Computed properties of TaNbMo4 (F-43m)

TaNbMo4 was derived from TaNbCr4 (F-43m; itself made from TaCr2 by substitution) by replacing Cr by Mo.

PBEsol: plane-wave DFT (VASP), gave the structure
SevenNet-0: machine-learned potential, relaxed for itself
r2SCAN: meta-GGA DFT (VASP), at the PBEsol geometry

Computing times, on virtual CPUs of a shared Intel Xeon server
Method | k-points | One run
PBEsol (VASP) | 9×9×9 | 98 s on 1 CPU
r2SCAN (VASP) | 9×9×9 | 4.2 min on 1 CPU
SevenNet-0 | n/a | under 1 s on 1 CPU
One run is the wall time to compute the 6-atom cell from scratch, at fixed geometry with those k-points, plus any analysis of its bands, orbitals and charges, which differs between methods.

The density of states is a broadened average over interpolated bands, and can be 20% or more from the value at the Fermi level itself.

Cubic, F-43m (No. 216), with a = 7.373 Å
Mo 16e (0.125, 0.125, 0.375)
Nb 4d (1/4, 1/4, 3/4)
Ta 4a (0, 0, 0)

Formation energy (eV/atom): PBEsol gives 0.080, SevenNet-0 gives −0.112
Volume per atom (Å³): PBEsol gives 16.70, SevenNet-0 gives 17.36
Bulk modulus (GPa): SevenNet-0 gives 203
Density of states at E_F (states/eV per atom): PBEsol gives 1.15, r2SCAN gives 1.03

It has no band gap in PBEsol, and the states at the Fermi level are mainly Mo d.

At 0 K, SevenNet-0 finds no imaginary vibration in a supercell of 48 atoms. In PBEsol it is unstable against its elements.